Computed properties of CaGeO2S (P4mm)

CaGeO2S was derived from CaSnO2S (P4mm) by replacing Sn by Ge.

r2SCAN: meta-GGA DFT (VASP), gave the structure
HSE06: hybrid DFT (VASP), at the r2SCAN geometry
PBEsol: plane-wave DFT (Quantum ESPRESSO), relaxed for itself
MACE-MPA-0: machine-learned potential, relaxed for itself

Computing times, on virtual CPUs of a shared AMD EPYC server
Method | k-points | One run
r2SCAN (VASP) | 10×10×7 | not given
r2SCAN (GPAW) | 10×10×7 | 1.9 min on 6 CPUs
PBEsol (Quantum ESPRESSO) | 10×10×7 | not given
rMS-RPBEl (VASP) | 10×10×7 | not given
LAK (VASP) | 10×10×7 | not given
HSE06 (VASP) | 10×10×6 | not given
MACE-MPA-0 | n/a | under 1 s on 1 CPU
One run is the wall time to compute the 5-atom cell from scratch, at fixed geometry with those k-points, plus any analysis of its bands, orbitals and charges, which differs between methods. HSE06 (VASP) takes its exact exchange from every second k-point along each axis.

A machine-learned potential finds that this structure, once disturbed, distorts and gains at least 80 meV per atom. The formation energy's elemental references include the S8 molecule. The density of states is a broadened average over interpolated bands, and can be 20% or more from the value at the Fermi level itself.

Property | Method and value
Band gap (eV) | r2SCAN gives 0.34, HSE06 gives 1.13, PBEsol gives 0.00
Formation energy (eV/atom) | r2SCAN gives −2.019, PBEsol gives −1.896, MACE-MPA-0 gives −1.909
Volume per atom (Å³) | r2SCAN gives 14.81, PBEsol gives 14.65, MACE-MPA-0 gives 15.30
Bulk modulus (GPa) | MACE-MPA-0 gives 93
Density of states at E_F (states/eV per atom) | PBEsol gives 0.13

In r2SCAN the gap is indirect; the valence edge is mainly O p.

At 0 K, MACE-MPA-0 finds it unstable, with imaginary vibration in a supercell of 40 atoms (down to 191i cm⁻¹).

data_CaGeO2S
_symmetry_space_group_name_H-M 'P4mm'
_symmetry_Int_Tables_number 99
_cell_length_a 3.632
_cell_length_b 3.632
_cell_length_c 5.611
_cell_angle_alpha 90
_cell_angle_beta 90
_cell_angle_gamma 90
loop_
_atom_site_label
_atom_site_fract_x
_atom_site_fract_y
_atom_site_fract_z
O1 0 0.5 0.2627
S1 0.5 0.5 0.7606
Ca1 0 0 0.9942
Ge1 0.5 0.5 0.3732